V2TaMoS8 (P-6m2)

The starting structure is that of MoS2 (P6_3/mmc), with 1/2 of the Mo replaced by V and 1/4 of the Mo replaced by Ta in one ordered arrangement.

Structure relaxed by PBE+D3(BJ) in the program GPAW.

Computing times, on virtual CPUs of a shared server
Method | k-points | One run
PBE+D3(BJ) (GPAW) | 11×11×1 | 3.6 min on 8 CPUs
One run is the wall time to compute the 12-atom cell from scratch, at fixed geometry with those k-points, plus any analysis of its bands, orbitals and charges, which differs between methods.

The density of states is a broadened average over interpolated bands, and can be 20% or more from the value at the Fermi level itself. The formation energy's elemental references include the S8 molecule. The spins were started parallel, and another order may lie lower. The k-mesh alone can make changes of about 3% in the density of states, so its trend here is hardly resolved.

Method | Formation energy (eV/atom) | Spin moment per atom (μB) | Volume per atom (Å³) | Density of states within 0.4 eV of E_F (states/eV per atom)
PBE+D3(BJ) | −1.034 | 0.16 | 17.39 | 0.40

It has no band gap in PBE+D3(BJ), and the states at the Fermi level are mainly V d, Ta d and S p.

data_V2TaMoS8
_symmetry_space_group_name_H-M 'P-6m2'
_symmetry_Int_Tables_number 187
_cell_length_a 3.19
_cell_length_b 3.19
_cell_length_c 23.676
_cell_angle_alpha 90
_cell_angle_beta 90
_cell_angle_gamma 120
loop_
_atom_site_label
_atom_site_fract_x
_atom_site_fract_y
_atom_site_fract_z
S1 0 0 0.0655
S2 0.6667 0.3333 0.1868
S3 0.6667 0.3333 0.3115
S4 0 0 0.4321
V1 0 0 0.2492
Mo1 0.6667 0.3333 0
Ta1 0.6667 0.3333 0.5